Crystal record: AuAgCd6 (R-3m)

AuAgCd6 was built from AuAgTl6 (R-3m; itself made from AgGa3 by substitution) by replacing Tl by Cd.

Method
Structure relaxed by PBE in the program VASP. Relaxed separately: the machine-learned potential PET-OMAD-S.

Computing times, on virtual CPUs of a shared server
Method | k-points | One run
PBE (VASP) | 7×7×7 | 3.3 min on 1 CPU
PET-OMAD-S | n/a | under 1 s on 1 CPU
One run is the wall time to compute the 8-atom cell from scratch, at fixed geometry with those k-points, plus any analysis of its bands, orbitals and charges, which differs between methods.

A machine-learned potential finds that this structure, once disturbed, distorts and gains at least 50 meV per atom. The density of states is a broadened average over interpolated bands, and can be 20% or more from the value at the Fermi level itself. In a related crystal, the density of states at E_F still moved on a denser k-mesh.

Structure
The crystal is trigonal (R-3m). Its primitive cell in extended XYZ format, in Å:
8
Lattice="2.4516 4.2463 0 -2.4516 4.2463 0 0 -2.8309 7.9787" pbc="T T T"
Ag 0 0 0
Au 0 2.831 3.989
Cd 0 2.831 1.033
Cd 0 0 3.019
Cd 0 5.662 1.937
Cd 0 5.662 4.96
Cd 0 2.831 6.945
Cd 0 0 6.042

Properties
Property | Method and value
Formation energy (eV/atom) | PBE gives −0.016, PET-OMAD-S gives −0.053
Volume per atom (Å³) | PBE gives 20.77, PET-OMAD-S gives 19.13
Density of states at E_F (states/eV per atom) | PBE gives 0.29

It has no band gap in PBE.

Stability
At 0 K, PET-OMAD-S finds almost no stiffness against one strain.